Orthorhombic Bi2PbZrO6 from first principles

Bi2PbZrO6 was built from Sc2PbSnO6 (Pmm2; itself made from BiFeO3 by substitution) by replacing Sc by Bi, then replacing Sn by Zr.

The geometry is from PBEsol (VASP, 520 eV cutoff) under symmetry constraints. Single-point runs followed with the hybrid PBE0 (VASP). Values from the machine-learned potential MACE-MPA-0 and SCAN (VASP) follow a separate relaxation.

Computing times, on virtual CPUs of a shared server
Method | k-points | One run
PBEsol (VASP) | 7×3×4 | 3.2 min on 1 CPU
SCAN (VASP) | 7×3×4 | 3.5 min on 2 CPUs
PBE0 (VASP) | 4×2×3 | 7.2 min on 6 CPUs
MACE-MPA-0 | n/a | under 1 s on 1 CPU
One run is the wall time to compute the 10-atom cell from scratch, at fixed geometry with those k-points, plus any analysis of its bands, orbitals and charges, which differs between methods.

A machine-learned potential finds that this structure, once disturbed, distorts and gains at least 120 meV per atom. Spin-orbit coupling is left out of the properties listed below, though the crystal holds Bi and Pb.

The crystal is orthorhombic (Pmm2). Its primitive cell in extended XYZ format, in Å:
10
Lattice="3.7265 0 0 0 7.8236 0 0 0 5.8854" pbc="T T T"
O 0 0 1.345
O 0 1.909 4.082
O 1.863 0 4.137
O 0 3.912 0.241
O 0 5.914 4.082
O 1.863 3.912 4.09
Bi 1.863 2.197 5.434
Bi 1.863 5.627 5.434
Zr 0 0 3.237
Pb 0 3.912 2.736

Zr has 5 O at 1.89 to 2.09 Å; Bi has 6 O at 2.18 to 2.63 Å; Pb has 5 O at 2.30 to 2.49 Å.

At 0 K, MACE-MPA-0 finds it unstable, with imaginary vibration at the zone centre (down to 182i cm⁻¹).

Band gap (eV): PBEsol gives 0.78, PBE0 gives 2.57, SCAN gives 1.09
Formation energy (eV/atom): PBEsol gives −1.720, MACE-MPA-0 gives −1.816, SCAN gives −1.787
Volume per atom (Å³): PBEsol gives 17.16, MACE-MPA-0 gives 18.44, SCAN gives 17.23
Harmonic-mean electron mass (m_e): PBEsol gives 0.593, SCAN gives 0.576

In PBEsol the gap is indirect; the valence edge is mainly O p.